Relaxed structures: ZrNb3Al2C2

Hydrostatic pressure was applied to ZrNb3Al2C2. The atoms and the lattice relaxed at each pressure.

ZrNb3Al2C2 (P3m1), relaxed in LDA (SIESTA):
{"group": "P3m1", "cell": {"a": 3.122, "c": 13.939}, "sites": [["Al", "1a", 0, 0, 0.2476], ["Al", "1c", "2/3", "1/3", 0.7578], ["C", "1b", "1/3", "2/3", 0.003], ["C", "1b", "1/3", "2/3", 0.492], ["Nb", "1a", 0, 0, 0.9164], ["Nb", "1c", "2/3", "1/3", 0.0901], ["Nb", "1c", "2/3", "1/3", 0.4054], ["Zr", "1a", 0, 0, 0.5877]]}

ZrNb3Al2C2 (P3m1), at 1.5 GPa, relaxed in r2SCAN (VASP):
{"group": "P3m1", "cell": {"a": 3.138, "c": 14.083}, "sites": [["Al", "1a", 0, 0, 0.2476], ["Al", "1c", "2/3", "1/3", 0.7579], ["C", "1b", "1/3", "2/3", 0.0029], ["C", "1b", "1/3", "2/3", 0.4916], ["Nb", "1a", 0, 0, 0.9157], ["Nb", "1c", "2/3", "1/3", 0.0908], ["Nb", "1c", "2/3", "1/3", 0.4053], ["Zr", "1a", 0, 0, 0.5881]]}

ZrNb3Al2C2 (P3m1), at 1.5 GPa, relaxed in PBEsol (GPAW):
{"group": "P3m1", "cell": {"a": 3.119, "c": 14.002}, "sites": [["Al", "1a", 0, 0, 0.2476], ["Al", "1c", "2/3", "1/3", 0.7578], ["C", "1b", "1/3", "2/3", 0.0029], ["C", "1b", "1/3", "2/3", 0.4919], ["Nb", "1a", 0, 0, 0.9167], ["Nb", "1c", "2/3", "1/3", 0.0898], ["Nb", "1c", "2/3", "1/3", 0.4058], ["Zr", "1a", 0, 0, 0.5876]]}

ZrNb3Al2C2 (P3m1), at 1.5 GPa, relaxed in LDA (SIESTA):
{"group": "P3m1", "cell": {"a": 3.113, "c": 13.898}, "sites": [["Al", "1a", 0, 0, 0.2476], ["Al", "1c", "2/3", "1/3", 0.7577], ["C", "1b", "1/3", "2/3", 0.003], ["C", "1b", "1/3", "2/3", 0.492], ["Nb", "1a", 0, 0, 0.9161], ["Nb", "1c", "2/3", "1/3", 0.0904], ["Nb", "1c", "2/3", "1/3", 0.4052], ["Zr", "1a", 0, 0, 0.588]]}

ZrNb3Al2C2 (P3m1), at 3 GPa, relaxed in r2SCAN (VASP):
{"group": "P3m1", "cell": {"a": 3.129, "c": 14.043}, "sites": [["Al", "1a", 0, 0, 0.2477], ["Al", "1c", "2/3", "1/3", 0.7578], ["C", "1b", "1/3", "2/3", 0.0029], ["C", "1b", "1/3", "2/3", 0.4916], ["Nb", "1a", 0, 0, 0.9154], ["Nb", "1c", "2/3", "1/3", 0.0911], ["Nb", "1c", "2/3", "1/3", 0.4051], ["Zr", "1a", 0, 0, 0.5884]]}

ZrNb3Al2C2 (P3m1), at 3 GPa, relaxed in PBEsol (GPAW):
{"group": "P3m1", "cell": {"a": 3.11, "c": 13.963}, "sites": [["Al", "1a", 0, 0, 0.2476], ["Al", "1c", "2/3", "1/3", 0.7577], ["C", "1b", "1/3", "2/3", 0.0029], ["C", "1b", "1/3", "2/3", 0.4919], ["Nb", "1a", 0, 0, 0.9163], ["Nb", "1c", "2/3", "1/3", 0.0902], ["Nb", "1c", "2/3", "1/3", 0.4056], ["Zr", "1a", 0, 0, 0.5879]]}

ZrNb3Al2C2 (P3m1), at 3 GPa, relaxed in LDA (SIESTA):
{"group": "P3m1", "cell": {"a": 3.105, "c": 13.86}, "sites": [["Al", "1a", 0, 0, 0.2476], ["Al", "1c", "2/3", "1/3", 0.7576], ["C", "1b", "1/3", "2/3", 0.0029], ["C", "1b", "1/3", "2/3", 0.4921], ["Nb", "1a", 0, 0, 0.9157], ["Nb", "1c", "2/3", "1/3", 0.0907], ["Nb", "1c", "2/3", "1/3", 0.405], ["Zr", "1a", 0, 0, 0.5883]]}

ZrNb3Al2C2 (P3m1), at 6 GPa, relaxed in r2SCAN (VASP):
{"group": "P3m1", "cell": {"a": 3.113, "c": 13.968}, "sites": [["Al", "1a", 0, 0, 0.2477], ["Al", "1c", "2/3", "1/3", 0.7576], ["C", "1b", "1/3", "2/3", 0.0029], ["C", "1b", "1/3", "2/3", 0.4917], ["Nb", "1a", 0, 0, 0.9149], ["Nb", "1c", "2/3", "1/3", 0.0915], ["Nb", "1c", "2/3", "1/3", 0.4048], ["Zr", "1a", 0, 0, 0.5889]]}

ZrNb3Al2C2 (P3m1), at 6 GPa, relaxed in PBEsol (GPAW):
{"group": "P3m1", "cell": {"a": 3.094, "c": 13.888}, "sites": [["Al", "1a", 0, 0, 0.2477], ["Al", "1c", "2/3", "1/3", 0.7575], ["C", "1b", "1/3", "2/3", 0.0029], ["C", "1b", "1/3", "2/3", 0.492], ["Nb", "1a", 0, 0, 0.9156], ["Nb", "1c", "2/3", "1/3", 0.0907], ["Nb", "1c", "2/3", "1/3", 0.4052], ["Zr", "1a", 0, 0, 0.5884]]}

ZrNb3Al2C2 (P3m1), at 6 GPa, relaxed in LDA (SIESTA):
{"group": "P3m1", "cell": {"a": 3.089, "c": 13.786}, "sites": [["Al", "1a", 0, 0, 0.2477], ["Al", "1c", "2/3", "1/3", 0.7574], ["C", "1b", "1/3", "2/3", 0.0029], ["C", "1b", "1/3", "2/3", 0.4922], ["Nb", "1a", 0, 0, 0.9151], ["Nb", "1c", "2/3", "1/3", 0.0912], ["Nb", "1c", "2/3", "1/3", 0.4047], ["Zr", "1a", 0, 0, 0.5888]]}
